Computed properties of HfTiZr2Te8 (C2)

This crystal was modelled from HfZrS4 (C2/c; itself made from HfS2 by substitution) by replacing 50% of the Hf by Ti in an ordered pattern, then replacing S by Te.

The geometry is from r2SCAN+D3(BJ) (VASP, 520 eV cutoff) under symmetry constraints. Single-point runs followed with HLE17 (VASP) and vdW-DF3-opt2 (Quantum ESPRESSO). Values from rev-vdW-DF2 (VASP) follow a separate relaxation.

Computing times, on virtual CPUs of a shared Intel Xeon server
Method | k-points | One run
r2SCAN+D3(BJ) (VASP) | 5×5×5 | not given
r2SCAN+D3(BJ) (GPAW) | 5×5×5 | 6.5 min on 8 CPUs
rev-vdW-DF2 (VASP) | 5×5×5 | not given
vdW-DF3-opt2 (Quantum ESPRESSO) | 5×5×5 | not given
r2SCAN (VASP) | 5×5×5 | not given
HLE17 (VASP) | 5×5×5 | not given
HSE06+D3(BJ) (VASP) | 3×3×3 | not given
One run is the wall time to compute the 12-atom cell from scratch, at fixed geometry with those k-points, plus any analysis of its bands, orbitals and charges, which differs between methods.

HLE17 is the meta-GGA TPSS with its exchange raised by a quarter and its correlation halved, for band gaps. The density of states is a broadened average over interpolated bands, and can be 20% or more from the value at the Fermi level itself.

Property | r2SCAN+D3(BJ) | rev-vdW-DF2 | HLE17 | vdW-DF3-opt2
Formation energy (eV/atom) | −0.975 | −0.825 | n/a | n/a
Volume per atom (Å³) | 29.82 | 28.99 | n/a | n/a
Density of states within 0.4 eV of E_F (states/eV per atom) | 0.33 | 0.40 | 0.40 | 0.40

It has no band gap in r2SCAN+D3(BJ), and the states at the Fermi level are mainly Ti d, Zr d and Te p.

Monoclinic, C2 (No. 5), with a = 13.374 Å, b = 7.869 Å, c = 6.801 Å, β = 90.0°
Te 4c (0.1291, 0.617, 0.165), 4c (0.1301, 0.133, 0.161), 4c (0.3669, 0.373, 0.336), 4c (0.1297, 0.377, 0.677)
Zr 2a (0, 0.875, 0), 2b (0, 0.127, 1/2)
Ti 2a (0, 0.374, 0)
Hf 2b (0, 0.624, 1/2)